Relaxed structures: Li2CuTeS3I

Biaxial strain was applied to Li2CuTeS3I in the (010) plane. Positive strain is tensile. Indices refer to the conventional cell of the ordered crystal (Cm). The atoms and the rest of the lattice relaxed, so that the only stress is the imposed one.

Li2CuTeS3I (Cm), relaxed in PBE (Quantum ESPRESSO) (doubtful):
{"group": "Cm", "cell": {"a": 8.789, "b": 7.621, "c": 5.802, "beta": 93.74}, "sites": [["Cu", "2a", 0.2258, 0, 0.1758], ["I", "2a", 0.4123, 0, 0.5631], ["Li", "4b", 0.0215, 0.214, 0.7797], ["S", "2a", 0.0269, 0, 0.4338], ["S", "4b", 0.2768, 0.2555, 0.9878], ["Te", "2a", 0.2657, 0.5, 0.265]]}

Li2CuTeS3I (Cm), -1% biaxial strain in the (010) plane, relaxed in PBE (Quantum ESPRESSO) (doubtful):
{"group": "Cm", "cell": {"a": 8.698, "b": 7.659, "c": 5.743, "beta": 93.73}, "sites": [["Cu", "2a", 0.2267, 0, 0.1749], ["I", "2a", 0.4131, 0, 0.5664], ["Li", "4b", 0.0216, 0.2122, 0.7785], ["S", "2a", 0.0269, 0, 0.4355], ["S", "4b", 0.2771, 0.2556, 0.9869], ["Te", "2a", 0.2632, 0.5, 0.265]]}

Li2CuTeS3I (Cm), +1% biaxial strain in the (010) plane, relaxed in PBE (Quantum ESPRESSO) (doubtful):
{"group": "Cm", "cell": {"a": 8.874, "b": 7.586, "c": 5.859, "beta": 93.73}, "sites": [["Cu", "2a", 0.225, 0, 0.1766], ["I", "2a", 0.4113, 0, 0.5603], ["Li", "4b", 0.0215, 0.2159, 0.7807], ["S", "2a", 0.0269, 0, 0.4319], ["S", "4b", 0.2766, 0.2554, 0.9888], ["Te", "2a", 0.268, 0.5, 0.2648]]}

Li2CuTeS3I (Cm), +2% biaxial strain in the (010) plane, relaxed in PBE (Quantum ESPRESSO) (doubtful):
{"group": "Cm", "cell": {"a": 8.961, "b": 7.553, "c": 5.917, "beta": 93.73}, "sites": [["Cu", "2a", 0.224, 0, 0.1774], ["I", "2a", 0.4103, 0, 0.5577], ["Li", "4b", 0.0215, 0.2181, 0.782], ["S", "2a", 0.0269, 0, 0.4297], ["S", "4b", 0.2764, 0.2552, 0.9897], ["Te", "2a", 0.2705, 0.5, 0.2644]]}

Li2CuTeS3I (Cm), +2% biaxial strain in the (010) plane, other dimensions held, relaxed in PBE (Quantum ESPRESSO) (doubtful):
{"group": "Cm", "cell": {"a": 8.961, "b": 7.62, "c": 5.917, "beta": 93.73}, "sites": [["Cu", "2a", 0.2252, 0, 0.1777], ["I", "2a", 0.4111, 0, 0.5586], ["Li", "4b", 0.0209, 0.2184, 0.7813], ["S", "2a", 0.0265, 0, 0.4293], ["S", "4b", 0.2761, 0.2549, 0.9906], ["Te", "2a", 0.2704, 0.5, 0.2632]]}
